Trigonal Ti2Sn2PtS10 from first principles

This crystal was modelled from Zr2Sn2PtS10 (P-3m1; itself made from SnS2 by substitution) by replacing Zr by Ti.

Method
r2SCAN+rVV10: meta-GGA DFT (our DFT code), gave the structure
HSE06: hybrid DFT (our DFT code), at the r2SCAN+rVV10 geometry
rVV10: plane-wave DFT (our DFT code), relaxed for itself

Computing times, on virtual CPUs of a shared AMD EPYC server
Method | k-points | One run
r2SCAN+rVV10 (our DFT code) | 10×10×1 | 41 s on 1 CPU
rVV10 (our DFT code) | 10×10×1 | 34 s on 1 CPU
TM (VASP) | 10×10×1 | not given
LAK (VASP) | 10×10×1 | not given
HSE06 (our DFT code) | 10×10×1 | 69 s on 6 CPUs
One run is the wall time to compute the 15-atom cell from scratch, at fixed geometry with those k-points, plus any analysis of its bands, orbitals and charges, which differs between methods.

Spin-orbit coupling is left out of the properties listed below, though the crystal holds Pt. The formation energy's elemental references include the S8 molecule.

Properties
Property | r2SCAN+rVV10 | HSE06 | rVV10
Band gap (eV) | 0.45 | 0.98 | 0.19
Formation energy (eV/atom) | −0.960 | n/a | −0.843
Volume per atom (Å³) | 20.80 | n/a | 21.23
Bulk modulus (GPa) | n/a | n/a | 42
Harmonic-mean electron mass (m_e) | 1.013 | 0.895 | n/a
Harmonic-mean hole mass (m_e) | 1.31 | 2.13 | n/a

In r2SCAN+rVV10 the gap is indirect; the valence edge is mainly S p; the conduction edge is mainly Ti d.

Stability
At 0 K, r2SCAN+rVV10 finds no imaginary vibration at the zone centre.

Structure
The crystal is trigonal (P-3m1). Its primitive cell in extended XYZ format, in Å:
15
Lattice="3.5457 0 0 -1.7728 3.0706 0 0 0 28.6537" pbc="T T T"
S 0 2.047 24.588
S 1.773 1.024 27.423
S 0 2.047 1.23
S 1.773 1.024 4.065
S 0 2.047 6.767
S 1.773 1.024 9.771
S 0 2.047 12.78
S 1.773 1.024 15.874
S 0 2.047 18.882
S 1.773 1.024 21.886
Ti 0 0 23.236
Ti 0 0 5.417
Sn 0 0 11.276
Sn 0 0 17.378
Pt 0 0 0